Relaxed structures: C

In pure C, one C atom in 54 was replaced by Co or Br. All runs used one cell of 54 atoms, in which the atoms and the lattice relaxed.

Co substituting for C in C (Fd-3m), 1 in 54, relaxed in r2SCAN (our DFT code):
{"group": "F-43m", "cell": {"a": 10.773}, "sites": [["C", "4b", 0, 0, 0.5], ["C", "16e", 0.0835, 0.0835, 0.0835], ["C", "16e", 0.0835, 0.0835, 0.4165], ["C", "16e", 0.1568, 0.1568, 0.8432], ["C", "16e", 0.1667, 0.1667, 0.1667], ["C", "24f", 0, 0, 0.167], ["C", "24g", 0.0834, 0.25, 0.25], ["C", "48h", 0.0003, 0.1669, 0.3331], ["C", "48h", 0.0822, 0.0822, 0.7508], ["Co", "4d", 0.25, 0.25, 0.75]]}

Co substituting for C in C (Fd-3m), 1 in 54, relaxed in PBEsol (our DFT code):
{"group": "F-43m", "cell": {"a": 10.751}, "sites": [["C", "4b", 0, 0, 0.5], ["C", "16e", 0.0835, 0.0835, 0.0835], ["C", "16e", 0.0835, 0.0835, 0.4165], ["C", "16e", 0.1566, 0.1566, 0.8434], ["C", "16e", 0.1667, 0.1667, 0.1667], ["C", "24f", 0, 0, 0.1669], ["C", "24g", 0.0834, 0.25, 0.25], ["C", "48h", 0.0002, 0.1669, 0.3331], ["C", "48h", 0.0822, 0.0822, 0.7506], ["Co", "4d", 0.25, 0.25, 0.75]]}

Co substituting for C in C (Fd-3m), 1 in 54, relaxed in r2SCAN+rVV10 (our DFT code):
{"group": "F-43m", "cell": {"a": 10.765}, "sites": [["C", "4b", 0, 0, 0.5], ["C", "16e", 0.0835, 0.0835, 0.0835], ["C", "16e", 0.0835, 0.0835, 0.4165], ["C", "16e", 0.1568, 0.1568, 0.8432], ["C", "16e", 0.1667, 0.1667, 0.1667], ["C", "24f", 0, 0, 0.167], ["C", "24g", 0.0834, 0.25, 0.25], ["C", "48h", 0.0003, 0.1669, 0.3331], ["C", "48h", 0.0822, 0.0822, 0.7508], ["Co", "4d", 0.25, 0.25, 0.75]]}

Co substituting for C in C (Fd-3m), 1 in 54, relaxed in HSE06 (our DFT code):
{"group": "F-43m", "cell": {"a": 10.726}, "sites": [["C", "4b", 0, 0, 0.5], ["C", "16e", 0.0835, 0.0835, 0.0835], ["C", "16e", 0.0835, 0.0835, 0.4165], ["C", "16e", 0.1567, 0.1567, 0.8433], ["C", "16e", 0.1667, 0.1667, 0.1667], ["C", "24f", 0, 0, 0.1669], ["C", "24g", 0.0834, 0.25, 0.25], ["C", "48h", 0.0002, 0.1669, 0.3331], ["C", "48h", 0.0821, 0.0821, 0.7507], ["Co", "4d", 0.25, 0.25, 0.75]]}

Br substituting for C in C (Fd-3m), 1 in 54, relaxed in r2SCAN (our DFT code):
{"group": "F-43m", "cell": {"a": 10.864}, "sites": [["Br", "4d", 0.25, 0.25, 0.75], ["C", "4b", 0, 0, 0.5], ["C", "16e", 0.0834, 0.0834, 0.4166], ["C", "16e", 0.0836, 0.0836, 0.0836], ["C", "16e", 0.1466, 0.1466, 0.8534], ["C", "16e", 0.1668, 0.1668, 0.1668], ["C", "24f", 0, 0, 0.1674], ["C", "24g", 0.0837, 0.25, 0.25], ["C", "48h", 0.0002, 0.1673, 0.3327], ["C", "48h", 0.0808, 0.0808, 0.7521]]}

Br substituting for C in C (Fd-3m), 1 in 54, relaxed in PBEsol (our DFT code):
{"group": "F-43m", "cell": {"a": 10.837}, "sites": [["Br", "4d", 0.25, 0.25, 0.75], ["C", "4b", 0, 0, 0.5], ["C", "16e", 0.0834, 0.0834, 0.4166], ["C", "16e", 0.0836, 0.0836, 0.0836], ["C", "16e", 0.1465, 0.1465, 0.8535], ["C", "16e", 0.1668, 0.1668, 0.1668], ["C", "24f", 0, 0, 0.1673], ["C", "24g", 0.0837, 0.25, 0.25], ["C", "48h", 0.0001, 0.1672, 0.3328], ["C", "48h", 0.0809, 0.0809, 0.7517]]}

Br substituting for C in C (Fd-3m), 1 in 54, relaxed in r2SCAN+rVV10 (our DFT code):
{"group": "F-43m", "cell": {"a": 10.855}, "sites": [["Br", "4d", 0.25, 0.25, 0.75], ["C", "4b", 0, 0, 0.5], ["C", "16e", 0.0834, 0.0834, 0.4166], ["C", "16e", 0.0836, 0.0836, 0.0836], ["C", "16e", 0.1466, 0.1466, 0.8534], ["C", "16e", 0.1668, 0.1668, 0.1668], ["C", "24f", 0, 0, 0.1674], ["C", "24g", 0.0837, 0.25, 0.25], ["C", "48h", 0.0001, 0.1673, 0.3327], ["C", "48h", 0.0808, 0.0808, 0.7521]]}

Br substituting for C in C (Fd-3m), 1 in 54, relaxed in HSE06 (VASP):
{"group": "F-43m", "cell": {"a": 10.819}, "sites": [["Br", "4d", 0.25, 0.25, 0.75], ["C", "4b", 0, 0, 0.5], ["C", "16e", 0.0834, 0.0834, 0.4166], ["C", "16e", 0.0836, 0.0836, 0.0836], ["C", "16e", 0.1466, 0.1466, 0.8534], ["C", "16e", 0.1668, 0.1668, 0.1668], ["C", "24f", 0, 0, 0.1673], ["C", "24g", 0.0837, 0.25, 0.25], ["C", "48h", 0.0001, 0.1672, 0.3328], ["C", "48h", 0.0809, 0.0809, 0.7518]]}
